Orthorhombic Hf3Ti3Mo2WCu3 from first principles

Hf3Ti3Mo2WCu3 was built from HfTiMoCu (F-43m) by replacing 33.3% of the Mo by W in an ordered pattern.

Method
The geometry is from r2SCAN (500 eV cutoff) under symmetry constraints. Values from the hybrid HSE06, PBEsol and the machine-learned potential PET-MAD-S 1.6 follow a separate relaxation.

Computing times, on virtual CPUs of a shared AMD EPYC server
Method | k-points | One run
r2SCAN | 7×7×7 | 2.7 min on 2 CPUs
PBEsol | 7×7×7 | 3.3 min on 1 CPU
r2SCAN+rVV10+SOC | 7×7×7 | 2.9 min on 4 CPUs
HSE06 | 7×7×7 | 79 s on 16 CPUs
PET-MAD-S 1.6 | n/a | under 1 s on 1 CPU
One run is the wall time to compute the 12-atom cell from scratch, at fixed geometry with those k-points, plus any analysis of its bands, orbitals and charges, which differs between methods.

HSE06 tends to make a metal's bands too wide and its moments too large, so a GGA is often nearer to measurement. The density of states is a broadened average over interpolated bands, and can be 20% or more from the value at the Fermi level itself.

Properties
Property | r2SCAN | HSE06 | PBEsol | PET-MAD-S 1.6
Formation energy (eV/atom) | −0.049 | 0.018 | −0.061 | −0.063
Volume per atom (Å³) | 16.20 | 16.27 | 15.85 | 16.12
Bulk modulus (GPa) | n/a | n/a | 165 | 145
Density of states within 0.4 eV of E_F (states/eV per atom) | 0.71 | 0.58 | 0.74 | n/a
Shear modulus (GPa) | n/a | n/a | 63 | 56
Debye temperature from elasticity (K) | n/a | n/a | 320 | 303

It has no band gap in r2SCAN. It has none in HSE06 either.

Stability
At 0 K, r2SCAN finds no imaginary vibration at the zone centre.

Structure
data_Hf3Ti3Mo2WCu3
_symmetry_space_group_name_H-M 'Imm2'
_symmetry_Int_Tables_number 44
_cell_length_a 4.508
_cell_length_b 13.527
_cell_length_c 6.374
_cell_angle_alpha 90
_cell_angle_beta 90
_cell_angle_gamma 90
loop_
_atom_site_label
_atom_site_fract_x
_atom_site_fract_y
_atom_site_fract_z
Ti1 0 0 0.4989
Ti2 0 0.3334 0.5004
Cu1 0 0.5 0.249
Cu2 0 0.1655 0.2505
W1 0.5 0 0.2502
Mo1 0 0.1669 0.7499
Hf1 0 0 0.998
Hf2 0 0.3326 0.0012